Relaxed structures: Ti

A uniaxial stress strained pure Ti along [0001]. Positive strain is tensile. The atoms and the rest of the lattice relaxed, so that the only stress is the imposed one.

Ti (P63/mmc), relaxed in MS-PBEl (VASP):
{"group": "P6_3/mmc", "cell": {"a": 2.94, "c": 4.655}, "sites": [["Ti", "2c", "1/3", "2/3", 0.25]]}

Ti (P63/mmc), -2% uniaxial strain along [0001], relaxed in PBEsol (our DFT code):
{"group": "P6_3/mmc", "cell": {"a": 2.92, "c": 4.494}, "sites": [["Ti", "2c", "1/3", "2/3", 0.25]]}

Ti (P63/mmc), -2% uniaxial strain along [0001], relaxed in LDA (Quantum ESPRESSO):
{"group": "P6_3/mmc", "cell": {"a": 2.884, "c": 4.445}, "sites": [["Ti", "2c", "1/3", "2/3", 0.25]]}

Ti (P63/mmc), -2% uniaxial strain along [0001], relaxed in r2SCAN (our DFT code):
{"group": "P6_3/mmc", "cell": {"a": 2.953, "c": 4.545}, "sites": [["Ti", "2c", "1/3", "2/3", 0.25]]}

Ti (P63/mmc), -2% uniaxial strain along [0001], relaxed in MS-PBEl (VASP):
{"group": "P6_3/mmc", "cell": {"a": 2.957, "c": 4.561}, "sites": [["Ti", "2c", "1/3", "2/3", 0.25]]}

Ti (P63/mmc), -2% uniaxial strain along [0001], relaxed in HSE06 (our DFT code):
{"group": "P6_3/mmc", "cell": {"a": 2.94, "c": 4.545}, "sites": [["Ti", "2c", "1/3", "2/3", 0.25]]}

Ti (P63/mmc), -2% uniaxial strain along [0001], relaxed in HISS (our DFT code):
{"group": "P6_3/mmc", "cell": {"a": 2.934, "c": 4.529}, "sites": [["Ti", "2c", "1/3", "2/3", 0.25]]}

Ti (P63/mmc), -1% uniaxial strain along [0001], relaxed in PBEsol (our DFT code):
{"group": "P6_3/mmc", "cell": {"a": 2.911, "c": 4.54}, "sites": [["Ti", "2c", "1/3", "2/3", 0.25]]}

Ti (P63/mmc), -1% uniaxial strain along [0001], relaxed in LDA (Quantum ESPRESSO):
{"group": "P6_3/mmc", "cell": {"a": 2.874, "c": 4.49}, "sites": [["Ti", "2c", "1/3", "2/3", 0.25]]}

Ti (P63/mmc), -1% uniaxial strain along [0001], relaxed in r2SCAN (our DFT code):
{"group": "P6_3/mmc", "cell": {"a": 2.944, "c": 4.592}, "sites": [["Ti", "2c", "1/3", "2/3", 0.25]]}

Ti (P63/mmc), -1% uniaxial strain along [0001], relaxed in MS-PBEl (VASP):
{"group": "P6_3/mmc", "cell": {"a": 2.948, "c": 4.608}, "sites": [["Ti", "2c", "1/3", "2/3", 0.25]]}

Ti (P63/mmc), -1% uniaxial strain along [0001], relaxed in HSE06 (our DFT code):
{"group": "P6_3/mmc", "cell": {"a": 2.933, "c": 4.592}, "sites": [["Ti", "2c", "1/3", "2/3", 0.25]]}

Ti (P63/mmc), -1% uniaxial strain along [0001], relaxed in HISS (our DFT code):
{"group": "P6_3/mmc", "cell": {"a": 2.928, "c": 4.575}, "sites": [["Ti", "2c", "1/3", "2/3", 0.25]]}

Ti (P63/mmc), +1% uniaxial strain along [0001], relaxed in PBEsol (our DFT code):
{"group": "P6_3/mmc", "cell": {"a": 2.893, "c": 4.632}, "sites": [["Ti", "2c", "1/3", "2/3", 0.25]]}

Ti (P63/mmc), +1% uniaxial strain along [0001], relaxed in LDA (Quantum ESPRESSO):
{"group": "P6_3/mmc", "cell": {"a": 2.856, "c": 4.581}, "sites": [["Ti", "2c", "1/3", "2/3", 0.25]]}

Ti (P63/mmc), +1% uniaxial strain along [0001], relaxed in r2SCAN (our DFT code):
{"group": "P6_3/mmc", "cell": {"a": 2.928, "c": 4.684}, "sites": [["Ti", "2c", "1/3", "2/3", 0.25]]}

Ti (P63/mmc), +1% uniaxial strain along [0001], relaxed in MS-PBEl (VASP):
{"group": "P6_3/mmc", "cell": {"a": 2.932, "c": 4.701}, "sites": [["Ti", "2c", "1/3", "2/3", 0.25]]}

Ti (P63/mmc), +1% uniaxial strain along [0001], relaxed in HSE06 (our DFT code):
{"group": "P6_3/mmc", "cell": {"a": 2.919, "c": 4.685}, "sites": [["Ti", "2c", "1/3", "2/3", 0.25]]}

Ti (P63/mmc), +1% uniaxial strain along [0001], relaxed in HISS (our DFT code):
{"group": "P6_3/mmc", "cell": {"a": 2.916, "c": 4.668}, "sites": [["Ti", "2c", "1/3", "2/3", 0.25]]}

Ti (P63/mmc), +2% uniaxial strain along [0001], relaxed in PBEsol (our DFT code):
{"group": "P6_3/mmc", "cell": {"a": 2.885, "c": 4.678}, "sites": [["Ti", "2c", "1/3", "2/3", 0.25]]}

Ti (P63/mmc), +2% uniaxial strain along [0001], relaxed in LDA (Quantum ESPRESSO):
{"group": "P6_3/mmc", "cell": {"a": 2.847, "c": 4.626}, "sites": [["Ti", "2c", "1/3", "2/3", 0.25]]}

Ti (P63/mmc), +2% uniaxial strain along [0001], relaxed in r2SCAN (our DFT code):
{"group": "P6_3/mmc", "cell": {"a": 2.92, "c": 4.731}, "sites": [["Ti", "2c", "1/3", "2/3", 0.25]]}

Ti (P63/mmc), +2% uniaxial strain along [0001], relaxed in MS-PBEl (VASP):
{"group": "P6_3/mmc", "cell": {"a": 2.926, "c": 4.748}, "sites": [["Ti", "2c", "1/3", "2/3", 0.25]]}

Ti (P63/mmc), +2% uniaxial strain along [0001], relaxed in HSE06 (our DFT code):
{"group": "P6_3/mmc", "cell": {"a": 2.913, "c": 4.731}, "sites": [["Ti", "2c", "1/3", "2/3", 0.25]]}

Ti (P63/mmc), +2% uniaxial strain along [0001], relaxed in HISS (our DFT code):
{"group": "P6_3/mmc", "cell": {"a": 2.91, "c": 4.714}, "sites": [["Ti", "2c", "1/3", "2/3", 0.25]]}

Ti (P63/mmc), +2% uniaxial strain along [0001], relaxed in AM05 (SIESTA):
{"group": "P6_3/mmc", "cell": {"a": 2.891, "c": 4.696}, "sites": [["Ti", "2c", "1/3", "2/3", 0.25]]}

Ti (P63/mmc), +2% uniaxial strain along [0001], other dimensions held, relaxed in PBEsol (our DFT code):
{"group": "P6_3/mmc", "cell": {"a": 2.902, "c": 4.678}, "sites": [["Ti", "2c", "1/3", "2/3", 0.25]]}

Ti (P63/mmc), +2% uniaxial strain along [0001], other dimensions held, relaxed in LDA (Quantum ESPRESSO):
{"group": "P6_3/mmc", "cell": {"a": 2.865, "c": 4.626}, "sites": [["Ti", "2c", "1/3", "2/3", 0.25]]}

Ti (P63/mmc), +2% uniaxial strain along [0001], other dimensions held, relaxed in r2SCAN (our DFT code):
{"group": "P6_3/mmc", "cell": {"a": 2.936, "c": 4.731}, "sites": [["Ti", "2c", "1/3", "2/3", 0.25]]}

Ti (P63/mmc), +2% uniaxial strain along [0001], other dimensions held, relaxed in MS-PBEl (VASP):
{"group": "P6_3/mmc", "cell": {"a": 2.94, "c": 4.748}, "sites": [["Ti", "2c", "1/3", "2/3", 0.25]]}

Ti (P63/mmc), +2% uniaxial strain along [0001], other dimensions held, relaxed in HSE06 (our DFT code):
{"group": "P6_3/mmc", "cell": {"a": 2.925, "c": 4.731}, "sites": [["Ti", "2c", "1/3", "2/3", 0.25]]}

Ti (P63/mmc), +2% uniaxial strain along [0001], other dimensions held, relaxed in HISS (our DFT code):
{"group": "P6_3/mmc", "cell": {"a": 2.921, "c": 4.714}, "sites": [["Ti", "2c", "1/3", "2/3", 0.25]]}
